Relaxed structures: CsLiPdF6

In CsLiPdF6, every Pd atom was replaced by Ni or Pt. Each began in the structure of CsLiPdF6, and the atoms and the lattice relaxed within its symmetry.

CsLiPdF6 (P312), relaxed in HSE06 (our DFT code):
{"group": "P312", "cell": {"a": 5.305, "c": 6.607}, "sites": [["Cs", "1a", 0, 0, 0], ["F", "6l", 0.381, 0.0261, 0.6619], ["Li", "1d", "1/3", "2/3", 0.5], ["Pd", "1f", "2/3", "1/3", 0.5]]}

CsLiPdF6 (P312), relaxed in SOGGA (VASP):
{"group": "P312", "cell": {"a": 5.252, "c": 6.509}, "sites": [["Cs", "1a", 0, 0, 0], ["F", "6l", 0.3765, 0.0211, 0.6657], ["Li", "1d", "1/3", "2/3", 0.5], ["Pd", "1f", "2/3", "1/3", 0.5]]}

CsLiPdF6 (P312), relaxed in PBEsol+U (VASP):
{"group": "P312", "cell": {"a": 5.26, "c": 6.506}, "sites": [["Cs", "1a", 0, 0, 0], ["F", "6l", 0.3765, 0.021, 0.666], ["Li", "1d", "1/3", "2/3", 0.5], ["Pd", "1f", "2/3", "1/3", 0.5]]}

CsLiNiF6 (P312), relaxed in PBEsol (our DFT code):
{"group": "P312", "cell": {"a": 5.128, "c": 6.407}, "sites": [["Cs", "1a", 0, 0, 0], ["F", "6l", 0.3909, 0.0388, 0.6595], ["Li", "1d", "1/3", "2/3", 0.5], ["Ni", "1f", "2/3", "1/3", 0.5]]}

CsLiNiF6 (P312), relaxed in r2SCAN (our DFT code):
{"group": "P312", "cell": {"a": 5.075, "c": 6.526}, "sites": [["Cs", "1a", 0, 0, 0], ["F", "6l", 0.389, 0.0372, 0.6562], ["Li", "1d", "1/3", "2/3", 0.5], ["Ni", "1f", "2/3", "1/3", 0.5]]}

CsLiNiF6 (P312), relaxed in SOGGA (VASP):
{"group": "P312", "cell": {"a": 5.107, "c": 6.394}, "sites": [["Cs", "1a", 0, 0, 0], ["F", "6l", 0.3897, 0.0371, 0.6602], ["Li", "1d", "1/3", "2/3", 0.5], ["Ni", "1f", "2/3", "1/3", 0.5]]}

CsLiNiF6 (P312), relaxed in PBEsol+U (VASP):
{"group": "P312", "cell": {"a": 5.087, "c": 6.369}, "sites": [["Cs", "1a", 0, 0, 0], ["F", "6l", 0.3929, 0.0408, 0.6588], ["Li", "1d", "1/3", "2/3", 0.5], ["Ni", "1f", "2/3", "1/3", 0.5]]}

CsLiPtF6 (P312), relaxed in PBEsol (our DFT code):
{"group": "P312", "cell": {"a": 5.322, "c": 6.536}, "sites": [["Cs", "1a", 0, 0, 0], ["F", "6l", 0.3734, 0.0192, 0.6654], ["Li", "1d", "1/3", "2/3", 0.5], ["Pt", "1f", "2/3", "1/3", 0.5]]}

CsLiPtF6 (P312), relaxed in SOGGA (VASP):
{"group": "P312", "cell": {"a": 5.3, "c": 6.528}, "sites": [["Cs", "1a", 0, 0, 0], ["F", "6l", 0.3722, 0.0175, 0.666], ["Li", "1d", "1/3", "2/3", 0.5], ["Pt", "1f", "2/3", "1/3", 0.5]]}

CsLiPtF6 (P312), relaxed in PBEsol+U (VASP):
{"group": "P312", "cell": {"a": 5.308, "c": 6.526}, "sites": [["Cs", "1a", 0, 0, 0], ["F", "6l", 0.3722, 0.0174, 0.6662], ["Li", "1d", "1/3", "2/3", 0.5], ["Pt", "1f", "2/3", "1/3", 0.5]]}

CsLiNiF6 (P312), held on the lattice of CsLiPdF6, relaxed in HSE06 (our DFT code):
{"group": "P312", "cell": {"a": 5.305, "c": 6.609}, "sites": [["Cs", "1a", 0, 0, 0], ["F", "6l", 0.4008, 0.0496, 0.6529], ["Li", "1d", "1/3", "2/3", 0.5], ["Ni", "1f", "2/3", "1/3", 0.5]]}

CsLiNiF6 (P312), held on the lattice of CsLiPdF6, relaxed in PBEsol (our DFT code):
{"group": "P312", "cell": {"a": 5.277, "c": 6.52}, "sites": [["Cs", "1a", 0, 0, 0], ["F", "6l", 0.397, 0.0456, 0.6564], ["Li", "1d", "1/3", "2/3", 0.5], ["Ni", "1f", "2/3", "1/3", 0.5]]}

CsLiNiF6 (P312), held on the lattice of CsLiPdF6, relaxed in r2SCAN (our DFT code):
{"group": "P312", "cell": {"a": 5.225, "c": 6.644}, "sites": [["Cs", "1a", 0, 0, 0], ["F", "6l", 0.3953, 0.0441, 0.6532], ["Li", "1d", "1/3", "2/3", 0.5], ["Ni", "1f", "2/3", "1/3", 0.5]]}

CsLiNiF6 (P312), held on the lattice of CsLiPdF6, relaxed in SOGGA (VASP):
{"group": "P312", "cell": {"a": 5.252, "c": 6.508}, "sites": [["Cs", "1a", 0, 0, 0], ["F", "6l", 0.3957, 0.0438, 0.657], ["Li", "1d", "1/3", "2/3", 0.5], ["Ni", "1f", "2/3", "1/3", 0.5]]}

CsLiNiF6 (P312), held on the lattice of CsLiPdF6, relaxed in PBEsol+U (VASP):
{"group": "P312", "cell": {"a": 5.26, "c": 6.505}, "sites": [["Cs", "1a", 0, 0, 0], ["F", "6l", 0.3999, 0.0486, 0.6552], ["Li", "1d", "1/3", "2/3", 0.5], ["Ni", "1f", "2/3", "1/3", 0.5]]}
